Relaxed structures: NbMoS3Se

In NbMoS3Se, one S atom in 12 (site 1 of 3) was replaced by P or Br. All runs used one cell of 24 atoms, in which the atoms and the lattice relaxed.

NbMoS3Se (P3m1), relaxed in r2SCAN+D3(BJ):
{"group": "P3m1", "cell": {"a": 3.28, "c": 12.434}, "sites": [["Mo", "1a", 0, 0, 0.7534], ["Nb", "1c", "2/3", "1/3", 0.2412], ["S", "1a", 0, 0, 0.1171], ["S", "1c", "2/3", "1/3", 0.6312], ["S", "1c", "2/3", "1/3", 0.8755], ["Se", "1a", 0, 0, 0.3817]]}

NbMoS3Se (P3m1), relaxed in PBE+D3(BJ):
{"group": "P3m1", "cell": {"a": 3.253, "c": 12.177}, "sites": [["Mo", "1a", 0, 0, 0.7533], ["Nb", "1c", "2/3", "1/3", 0.2411], ["S", "1a", 0, 0, 0.113], ["S", "1c", "2/3", "1/3", 0.6275], ["S", "1c", "2/3", "1/3", 0.879], ["Se", "1a", 0, 0, 0.3861]]}

P substituting for S (site 1 of 3) in NbMoS3Se (P3m1), 1 in 12, relaxed in r2SCAN+D3(BJ):
{"group": "P3m1", "cell": {"a": 6.59, "c": 12.274}, "sites": [["Mo", "1c", "2/3", "1/3", 0.7506], ["Mo", "3d", 0.167, 0.3339, 0.7518], ["Nb", "1a", 0, 0, 0.2428], ["Nb", "3d", 0.0108, 0.5054, 0.2423], ["P", "1a", 0, 0, 0.6299], ["S", "1a", 0, 0, 0.8746], ["S", "1c", "2/3", "1/3", 0.1216], ["S", "3d", 0.0005, 0.5003, 0.6291], ["S", "3d", 0.1649, 0.3297, 0.1165], ["S", "3d", 0.5018, 0.0036, 0.8747], ["Se", "1c", "2/3", "1/3", 0.3804], ["Se", "3d", 0.1658, 0.3316, 0.3858]]}

P substituting for S (site 1 of 3) in NbMoS3Se (P3m1), 1 in 12, relaxed in PBE+D3(BJ):
{"group": "P3m1", "cell": {"a": 6.526, "c": 12.008}, "sites": [["Mo", "1c", "2/3", "1/3", 0.7504], ["Mo", "3d", 0.1671, 0.3342, 0.7513], ["Nb", "1a", 0, 0, 0.2416], ["Nb", "3d", 0.0014, 0.5007, 0.2433], ["P", "1a", 0, 0, 0.6239], ["S", "1a", 0, 0, 0.8775], ["S", "1c", "2/3", "1/3", 0.1146], ["S", "3d", 0.0009, 0.5004, 0.6249], ["S", "3d", 0.1669, 0.3337, 0.1132], ["S", "3d", 0.5016, 0.0032, 0.8781], ["Se", "1c", "2/3", "1/3", 0.3893], ["Se", "3d", 0.1654, 0.3308, 0.39]]}

Br substituting for S (site 1 of 3) in NbMoS3Se (P3m1), 1 in 12, relaxed in r2SCAN+D3(BJ):
{"group": "P3m1", "cell": {"a": 6.597, "c": 12.381}, "sites": [["Br", "1a", 0, 0, 0.6137], ["Mo", "1c", "2/3", "1/3", 0.7571], ["Mo", "3d", 0.1705, 0.341, 0.7553], ["Nb", "1a", 0, 0, 0.2395], ["Nb", "3d", 0.5059, 0.0118, 0.2407], ["S", "1a", 0, 0, 0.8728], ["S", "1c", "2/3", "1/3", 0.1121], ["S", "3d", 0.0031, 0.5015, 0.8792], ["S", "3d", 0.1683, 0.3367, 0.1182], ["S", "3d", 0.5003, 0.0005, 0.6342], ["Se", "1c", "2/3", "1/3", 0.3855], ["Se", "3d", 0.1672, 0.3344, 0.3788]]}

Br substituting for S (site 1 of 3) in NbMoS3Se (P3m1), 1 in 12, relaxed in PBE+D3(BJ):
{"group": "P3m1", "cell": {"a": 6.529, "c": 12.137}, "sites": [["Br", "1a", 0, 0, 0.6101], ["Mo", "1c", "2/3", "1/3", 0.7569], ["Mo", "3d", 0.1698, 0.3395, 0.7554], ["Nb", "1a", 0, 0, 0.24], ["Nb", "3d", 0.5024, 0.0048, 0.2404], ["S", "1a", 0, 0, 0.8777], ["S", "1c", "2/3", "1/3", 0.1102], ["S", "3d", 0.0029, 0.5014, 0.8831], ["S", "3d", 0.1673, 0.3345, 0.1128], ["S", "3d", 0.5003, 0.0006, 0.63], ["Se", "1c", "2/3", "1/3", 0.3873], ["Se", "3d", 0.1672, 0.3345, 0.3842]]}
